Orthorhombic In5AuSb6 from first principles

In5AuSb6 was derived from In5GaSb6 (C222; itself made from InSb by substitution) by replacing Ga by Au.

r2SCAN: meta-GGA DFT (VASP), gave the structure
PBEsol: plane-wave DFT (VASP), relaxed for itself
PET-MAD-S 1.6: machine-learned potential, relaxed for itself
HLE17: meta-GGA DFT (VASP), at the r2SCAN geometry

Computing times, on virtual CPUs of a shared Intel Xeon server
Method | k-points | One run
r2SCAN (VASP) | 5×5×5 | not given
r2SCAN (GPAW) | 5×5×5 | 39 min on 8 CPUs
PBEsol (VASP) | 5×5×5 | not given
HLE17 (VASP) | 5×5×5 | not given
HSE06 (VASP) | 3×3×3 | not given
PET-MAD-S 1.6 | n/a | under 1 s on 1 CPU
One run is the wall time to compute the 12-atom cell from scratch, at fixed geometry with those k-points, plus any analysis of its bands, orbitals and charges, which differs between methods.

HLE17 is the meta-GGA TPSS with its exchange raised by a quarter and its correlation halved, for band gaps. The density of states is a broadened average over interpolated bands, and can be 20% or more from the value at the Fermi level itself.

The crystal is orthorhombic (C222). Its primitive cell in extended XYZ format, in Å:
12
Lattice="3.2207 -9.8306 0 3.2207 9.8306 0 0 0 6.476" pbc="T T T"
Au 3.221 0 0
In 3.221 -6.584 0
In 3.221 6.584 0
In 3.221 3.227 3.238
In 3.221 -3.227 3.238
In 0 0 3.238
Sb 1.68 -1.558 4.931
Sb 4.761 1.558 4.931
Sb 1.61 4.915 4.842
Sb 4.761 -1.558 1.545
Sb 1.68 1.558 1.545
Sb 1.61 -4.915 1.634

Method | Formation energy (eV/atom) | Volume per atom (Å³) | Bulk modulus (GPa) | Density of states within 0.4 eV of E_F (states/eV per atom)
r2SCAN | −0.141 | 34.17 | n/a | 0.38
PBEsol | −0.005 | 33.57 | n/a | 0.38
PET-MAD-S 1.6 | −0.133 | 33.81 | 47 | n/a
HLE17 | n/a | n/a | n/a | 0.43

It has no band gap in r2SCAN.

At 0 K, PET-MAD-S 1.6 finds no imaginary vibration in a supercell of 24 atoms.